Crystal record: NiSbSe4 (P2/m)

This crystal was built from NiSbTe4 (P2/m; itself made from NiTe2 by substitution) by replacing Te by Se.

Method
PBEsol: plane-wave DFT (VASP), gave the structure
PET-OMat-S: machine-learned potential, relaxed for itself

Computing times, on virtual CPUs of a shared server
Method | k-points | One run
PBEsol (VASP) | 7×9×5 | 4.1 min on 1 CPU
revTPSS (VASP) | 7×9×5 | 11 min on 2 CPUs
PET-OMat-S | n/a | under 1 s on 1 CPU
One run is the wall time to compute the 6-atom cell from scratch, at fixed geometry with those k-points, plus any analysis of its bands, orbitals and charges, which differs between methods.

The density of states is a broadened average over interpolated bands, and can be 20% or more from the value at the Fermi level itself. The properties listed below are for a state with no moment on Ni.

Structure
data_NiSbSe4
_symmetry_space_group_name_H-M 'P2/m'
_symmetry_Int_Tables_number 10
_cell_length_a 5.131
_cell_length_b 3.725
_cell_length_c 6.519
_cell_angle_alpha 90
_cell_angle_beta 91.49
_cell_angle_gamma 90
loop_
_atom_site_label
_atom_site_fract_x
_atom_site_fract_y
_atom_site_fract_z
Ni1 0 0 0
Sb1 0 0.5 0.5
Se1 0.7484 0.5 0.1249
Se2 0.299 0 0.3041

Stability
At 0 K, PET-OMat-S finds no imaginary vibration in a supercell of 48 atoms.

Properties
Method | Formation energy (eV/atom) | Volume per atom (Å³) | Bulk modulus (GPa) | Density of states at E_F (states/eV per atom)
PBEsol | −0.201 | 20.76 | n/a | 0.48
PET-OMat-S | −0.164 | 23.05 | 25 | n/a

It has no band gap in PBEsol, and the states at the Fermi level are mainly Se p and Ni d.